Sc6TaNbO2 (Fm-3m)

Sc6TaNbO2 was derived from Sc3NbO (Pm-3m) by replacing 50% of the Nb by Ta in an ordered pattern.

The geometry is from r2SCAN (our DFT code, 500 eV cutoff) under symmetry constraints. Values from the hybrid HSE06 (our DFT code) and PBEsol (our DFT code) follow a separate relaxation.

Computing times, on virtual CPUs of a shared AMD EPYC server
Method | k-points | One run
r2SCAN (our DFT code) | 7×7×7 | 28 s on 1 CPU
r2SCAN (VASP) | 7×7×7 | not given
PBEsol (our DFT code) | 7×7×7 | 19 s on 1 CPU
MS-PBEl (VASP) | 7×7×7 | not given
r2SCAN+rVV10 (our DFT code) | 7×7×7 | 25 s on 1 CPU
HSE06 (our DFT code) | 7×7×7 | 33 s on 8 CPUs
PBEsol+DMFT (w2dynamics) | 10×10×10 | not given
One run is the wall time to compute the 10-atom cell from scratch, at fixed geometry with those k-points, plus any analysis of its bands, orbitals and charges, which differs between methods. DMFT's k-points and times are for primitive cells, which can have fewer atoms, and one run covers its bands and all the iterations of its loop.

HSE06 tends to make a metal's bands too wide and its moments too large, so a GGA is often nearer to measurement. The density of states is a broadened average over interpolated bands, and can be 20% or more from the value at the Fermi level itself.

The crystal is cubic (Fm-3m). Its primitive cell in JSON:
{"lattice_angstrom": [[4.4228, 0.0, 4.4228], [0.0, 4.4228, 4.4228], [0.0, -4.4228, 4.4228]], "species": ["O", "O", "Sc", "Sc", "Sc", "Sc", "Sc", "Sc", "Ta", "Nb"], "fractional": [[0.5, 0.25, 0.75], [0.5, 0.75, 0.25], [0.0, 0.5, 0.0], [0.0, 0.0, 0.5], [0.5, 0.0, 0.0], [0.5, 0.5, 0.5], [0.5, 0.0, 0.5], [0.5, 0.5, 0.0], [0.0, 0.0, 0.0], [0.0, 0.5, 0.5]]}

At 0 K, r2SCAN finds no imaginary vibration at the zone centre, though HSE06 finds it unstable, with imaginary vibration at the zone centre (down to 84i cm⁻¹).

Formation energy (eV/atom): r2SCAN gives −1.146, HSE06 gives −1.064, PBEsol gives −1.111
Volume per atom (Å³): r2SCAN gives 17.30, HSE06 gives 17.39, PBEsol gives 16.72
Bulk modulus (GPa): HSE06 gives 109, PBEsol gives 115
Density of states within 0.4 eV of E_F (states/eV per atom): r2SCAN gives 1.08, HSE06 gives 0.87, PBEsol gives 1.07

It has no band gap in r2SCAN, and the states at the Fermi level are mainly Sc d and Ta d. It has none in HSE06 either. The machine-learned potential SevenNet-0 disagrees on the bulk modulus, giving 221 GPa. WC in the program GPAW has no result, as it didn't converge within the allowed steps. Dynamical mean-field theory (PBEsol+DMFT in w2dynamics; U = 3.1 eV and J = 0.48 eV on Nb d; a static U of 8 eV on O p) describes the paramagnet at 600 K. Such results depend on U and J, and some true Mott insulators stay metals. The paramagnet is a Fermi liquid. It has a mass enhancement of 1.1 and no large unscreened d moment.